Zr3Ti5Si8 (Pmm2)

The starting structure is that of TiSi (Pmm2), with 3/8 of the Ti replaced by Zr in one ordered arrangement.

How was it computed?
PBE: plane-wave DFT (Quantum ESPRESSO), gave the structure
PET-OMAD-S: machine-learned potential, relaxed for itself
r2SCAN: meta-GGA DFT (VASP), relaxed for itself

Computing times, on virtual CPUs of a shared server
Method | k-points | One run
PBE (Quantum ESPRESSO) | 9×4×4 | 7.3 min on 8 CPUs
r2SCAN (VASP) | 9×4×4 | not given
PET-OMAD-S | n/a | under 1 s on 1 CPU
One run is the wall time to compute the 16-atom cell from scratch, at fixed geometry with those k-points, plus any analysis of its bands, orbitals and charges, which differs between methods.

A machine-learned potential finds that this structure, once disturbed, distorts and gains at least 158 meV per atom. The density of states is a broadened average over interpolated bands, and can be 20% or more from the value at the Fermi level itself. The k-mesh alone can make changes of about 3% in the density of states, so its trend here is hardly resolved.

Where are the atoms?
The crystal is orthorhombic (Pmm2). Its primitive cell in POSCAR format:
Zr3Ti5Si8
1.0
3.7161 0 0
0 7.5667 0
0 0 9.1883
Si Ti Zr
8 5 3
Direct
0 0.7512 0.2789
0 0.2488 0.2789
0.5 0.2597 0.064
0.5 0.7403 0.064
0 0.7477 0.7371
0 0.2523 0.7371
0.5 0.2531 0.5134
0.5 0.7469 0.5134
0 0.5 0.0649
0.5 0.5 0.2996
0.5 0 0.2685
0 0.5 0.5291
0 0 0.4984
0 0 0.0094
0.5 0.5 0.8048
0.5 0 0.7444

What does the calculation predict?
Method | Formation energy (eV/atom) | Volume per atom (Å³) | Density of states within 0.4 eV of E_F (states/eV per atom)
PBE | −0.528 | 16.15 | 0.59
PET-OMAD-S | −0.612 | 15.61 | n/a
r2SCAN | n/a | 16.03 | 0.52

It has no band gap in PBE, and the states at the Fermi level are mainly Ti d and Zr d.

What is known of its stability?
At 0 K, PET-OMAD-S finds it unstable, with imaginary vibration at the zone centre (down to 92i cm⁻¹).